Crystal record: CaMgZn4As4 (P2/m)

The starting structure is that of CaBe2As2 (P-3m1), with Be replaced by Zn and half of the Ca replaced by Mg in one ordered arrangement.

How was it computed?
PBEsol: plane-wave DFT (our DFT code), gave the structure
HSE06: hybrid DFT (VASP), at the PBEsol geometry
PET-MAD-S 1.6+D3(BJ): machine-learned potential, relaxed for itself

Computing times, on virtual CPUs of a shared Intel Xeon (Granite Rapids) server
Method | k-points | One run
PBEsol (our DFT code) | 4×6×4 | 30 s on 1 CPU
mBJ (VASP) | 4×6×4 | not given
HSE06 (VASP) | 2×4×2 | not given
PET-MAD-S 1.6+D3(BJ) | n/a | under 1 s on 1 CPU
One run is the wall time to compute the 10-atom cell from scratch, at fixed geometry with those k-points, plus any analysis of its bands, orbitals and charges, which differs between methods.

Where are the atoms?
The crystal is monoclinic (P2/m). Its primitive cell in POSCAR format:
CaMgZn4As4
1.0
-0.046 0 7.0403
0 4.085 0
-6.7989 0 0.0001
Mg Ca Zn As
1 1 4 4
Direct
0.5 0.5 0
0 0 0
0.1684 0.5 0.3605
0.3321 0 0.6161
0.6679 0 0.3839
0.8316 0.5 0.6395
0.1728 0.5 0.7411
0.3446 0 0.2383
0.6554 0 0.7617
0.8272 0.5 0.2589

Ca has 6 As at 2.93 to 2.95 Å; Mg has 6 As at 2.82 to 2.91 Å.

What is known of its stability?
At 0 K, PBEsol finds no imaginary vibration at the zone centre.

What does the calculation predict?
Property | Method and value
Band gap (eV) | PBEsol gives 0.06, HSE06 gives 0.76
Formation energy (eV/atom) | PBEsol gives −0.475, PET-MAD-S 1.6+D3(BJ) gives −0.625
Volume per atom (Å³) | PBEsol gives 19.55, PET-MAD-S 1.6+D3(BJ) gives 19.55
Bulk modulus (GPa) | PBEsol gives 66, PET-MAD-S 1.6+D3(BJ) gives 66

The hybrid HSE06@PBE in the program GPAW has no result, as it needs a gap in the underlying bands, and they have none.